Crystal record: Pd5AuSn3 (P63/mcm)

The starting structure is a calculated one from the Alexandria database (agm003566221).

How was it computed?
Structure relaxed by r2SCAN in a DFT program. Relaxed separately: the hybrid HSE06, PBEsol and the machine-learned potential PET-OMAD-S.

Computing times, on virtual CPUs of a shared AMD EPYC server
Method | k-points | One run
r2SCAN | 5×5×6 | 94 s on 1 CPU
PBEsol | 5×5×6 | 60 s on 1 CPU
r2SCAN+SOC | 5×5×6 | 70 s on 4 CPUs
HSE12 | 5×5×6 | 47 s on 16 CPUs
HSE06 | 5×5×6 | 45 s on 16 CPUs
PET-OMAD-S | n/a | under 1 s on 1 CPU
One run is the wall time to compute the 18-atom cell from scratch, at fixed geometry with those k-points, plus any analysis of its bands, orbitals and charges, which differs between methods.

A machine-learned potential finds that this structure, once disturbed, distorts and gains at least 5 meV per atom. HSE06 tends to make a metal's bands too wide and its moments too large, so a GGA is often nearer to measurement. The density of states is a broadened average over interpolated bands, and can be 20% or more from the value at the Fermi level itself.

Where are the atoms?
data_Pd5AuSn3
_symmetry_space_group_name_H-M 'P63/mcm'
_symmetry_Int_Tables_number 193
_cell_length_a 7.959
_cell_length_b 7.959
_cell_length_c 5.628
_cell_angle_alpha 90
_cell_angle_beta 90
_cell_angle_gamma 120
loop_
_atom_site_label
_atom_site_fract_x
_atom_site_fract_y
_atom_site_fract_z
Pd1 0.3333 0.6667 0
Pd2 0 0.3017 0.25
Sn1 0 0.6329 0.25
Au1 0 0 0

What does the calculation predict?
Property | r2SCAN | HSE06 | PBEsol | PET-OMAD-S
Formation energy (eV/atom) | −0.448 | −0.636 | −0.499 | −0.494
Volume per atom (Å³) | 17.15 | 17.05 | 16.79 | 16.79
Bulk modulus (GPa) | n/a | 148 | 158 | 145
Density of states within 0.4 eV of E_F (states/eV per atom) | 0.32 | 0.25 | 0.34 | n/a
Shear modulus (GPa) | n/a | 43 | 42 | 32
Debye temperature from elasticity (K) | n/a | 249 | 247 | 215
Highest phonon at Γ (cm⁻¹) | n/a | 214 | 219 | 217

It has no band gap in r2SCAN. It has none in HSE12 or HSE06 either.

What is known of its stability?
At 0 K, PBEsol finds it unstable, with imaginary vibration at the zone centre (down to 34i cm⁻¹).